Relaxed structures: NbO2

Films of NbO2 were cut with (010) or (100) faces. Each has the bulk's composition, and bare surfaces. The in-plane lattice was held at the bulk's, and all atoms relaxed.

NbO2 (P-1), relaxed in r2SCAN (VASP):
{"group": "P-1", "cell": {"a": 5.118, "b": 5.162, "c": 5.439, "alpha": 101.15, "beta": 105.81, "gamma": 116.81}, "sites": [["Nb", "1a", 0, 0, 0], ["Nb", "2i", 0.1539, 0.7877, 0.5151], ["O", "2i", 0.066, 0.3909, 0.2447], ["O", "2i", 0.1944, 0.2004, 0.7605], ["O", "2i", 0.3981, 0.0674, 0.2808]]}

NbO2 (P-1), relaxed in PBEsol (VASP):
{"group": "P-1", "cell": {"a": 5.068, "b": 5.155, "c": 5.374, "alpha": 101.61, "beta": 105.22, "gamma": 116.44}, "sites": [["Nb", "1a", 0, 0, 0], ["Nb", "2i", 0.1536, 0.7898, 0.5151], ["O", "2i", 0.0693, 0.3948, 0.2457], ["O", "2i", 0.1981, 0.2041, 0.7599], ["O", "2i", 0.397, 0.0658, 0.2811]]}

The (010) surface of NbO2 (P-1), 8.6 Å film, relaxed in r2SCAN (VASP):
18
Lattice="5.4391 -0.0261 0 -1.3705 4.9304 0 0 0 20.6798" pbc="T T F"
O 2.103 2.06 6.704
O -0.676 3.184 7.09
Nb 3.596 1.571 7.676
O 1.97 4.502 7.986
Nb 0.905 2.831 8.171
O 0.092 0.978 8.363
Nb 3.818 3.955 9.016
O 2.653 2.247 9.247
O 0.139 3.386 9.896
O 2.97 4.638 10.784
O 1.826 0.847 11.433
Nb -0.71 4.069 11.664
O 4.387 2.116 12.317
Nb 3.574 0.263 12.509
O 1.139 3.522 12.693
Nb 0.883 1.523 13.004
O 3.784 4.84 13.59
O 2.376 1.034 13.976

The (010) surface of NbO2 (P-1), 8.6 Å film, relaxed in PBEsol (VASP):
18
Lattice="5.3741 0.0003 0 -1.3303 4.8907 0 0 0 20.6798" pbc="T T F"
O 2.064 1.954 6.718
O -0.705 3.101 7.128
Nb 3.558 1.49 7.682
O 2.015 4.42 7.903
Nb 0.905 2.77 8.203
O 0.132 0.929 8.435
Nb 3.796 3.945 9.038
O 2.683 2.18 9.242
O 0.185 3.358 9.926
O 2.925 4.628 10.753
O 1.758 0.915 11.437
Nb -0.686 4.041 11.642
O 4.308 2.166 12.244
Nb 3.535 0.325 12.476
O 1.095 3.566 12.777
Nb 0.882 1.605 12.997
O 3.815 4.884 13.551
O 2.377 1.141 13.962

The (100) surface of NbO2 (P-1), 8.3 Å film, relaxed in r2SCAN (VASP):
18
Lattice="5.1619 0.0148 0 -1.0668 5.3336 0 0 0 20.4562" pbc="T T F"
O 1.257 2.632 6.616
O 3.157 0.085 7.274
Nb 0.394 4.125 7.722
O 3.828 3.043 7.786
Nb 2.246 1.716 7.891
O 0.665 0.581 8.375
Nb 3.259 4.672 8.883
O 1.49 3.407 9.068
O 3.123 1.061 9.716
O 3.675 4.499 10.74
O 0.146 2.138 11.388
Nb 3.538 0.887 11.573
O 0.971 4.964 12.081
Nb -0.61 3.829 12.565
Nb 1.242 1.42 12.734
O 2.97 2.517 12.67
O 4.707 0.141 13.182
O 0.379 2.913 13.84

The (100) surface of NbO2 (P-1), 8.3 Å film, relaxed in PBEsol (VASP):
18
Lattice="5.1553 -0.0003 0 -1.0809 5.2642 0 0 0 20.4562" pbc="T T F"
O 1.3 2.732 6.655
O 3.017 0.173 7.296
O 3.859 3.03 7.739
Nb 0.332 4.134 7.734
Nb 2.247 1.888 8.03
O 0.641 0.617 8.4
Nb 3.107 4.68 8.86
O 1.329 3.451 9.176
O 3.138 1.139 9.774
O 3.635 4.326 10.682
O 0.289 2.013 11.28
Nb 3.666 0.784 11.596
O 0.976 4.848 12.057
Nb -0.63 3.577 12.426
Nb 1.286 1.331 12.722
O 2.914 2.434 12.717
O 4.837 0.027 13.161
O 0.317 2.733 13.801
